Orthorhombic Y2TaNbO8 from first principles

Y2TaNbO8 was derived from Al2TaNbO8 (Pnc2; itself made from AlTaO4 by substitution) by replacing Al by Y.

Structure relaxed by PBEsol in the program VASP. Also run on that structure: the hybrid HSE06@PBE (GPAW) and r2SCAN (Quantum ESPRESSO). Relaxed separately: the machine-learned potential MACE-MPA-0.

Computing times, on virtual CPUs of a shared server
Method | k-points | One run
PBEsol (VASP) | 7×7×3 | not given
r2SCAN (Quantum ESPRESSO) | 7×7×3 | 17 min on 16 CPUs
HSE06@PBE (GPAW) | 4×4×2 | not given
MACE-MPA-0 | n/a | 1.2 s on 1 CPU
One run is the wall time to compute the 24-atom cell from scratch, at fixed geometry with those k-points, plus any analysis of its bands, orbitals and charges, which differs between methods.

In PBEsol, the conduction edge lies off the points of symmetry and was only roughly located, which at times puts the electron mass 10% or more off. In PBEsol, the valence edge lies off the points of symmetry and was only roughly located, which at times puts the hole mass 10% or more off.

data_Y2TaNbO8
_symmetry_space_group_name_H-M 'Pnc2'
_symmetry_Int_Tables_number 30
_cell_length_a 5.164
_cell_length_b 4.582
_cell_length_c 12.825
_cell_angle_alpha 90
_cell_angle_beta 90
_cell_angle_gamma 90
loop_
_atom_site_label
_atom_site_fract_x
_atom_site_fract_y
_atom_site_fract_z
O1 0.3571 0.2422 0.0679
O2 0.1414 0.7428 0.4312
O3 0.1972 0.7415 0.2024
O4 0.3033 0.241 0.2971
Y1 0 0 0.5779
Y2 0.5 0 0.4238
Nb1 0 0 0.8269
Ta1 0.5 0 0.1742

Y has 6 O at 2.19 to 2.34 Å; Ta has 6 O at 1.91 to 2.18 Å; Nb has 6 O at 1.89 to 2.19 Å.

Property | Method and value
Band gap (eV) | PBEsol gives 3.02, HSE06@PBE gives 5.01, r2SCAN gives 3.40
Formation energy (eV/atom) | PBEsol gives −3.137, MACE-MPA-0 gives −3.176
Volume per atom (Å³) | PBEsol gives 12.64, MACE-MPA-0 gives 13.17
Bulk modulus (GPa) | MACE-MPA-0 gives 159
Harmonic-mean electron mass (m_e) | PBEsol gives 1.096
Harmonic-mean hole mass (m_e) | PBEsol gives 2.92

In PBEsol the gap is indirect; the valence edge is mainly O p; the conduction edge is mainly Nb d and Ta d.

At 0 K, MACE-MPA-0 finds no imaginary vibration at the zone centre.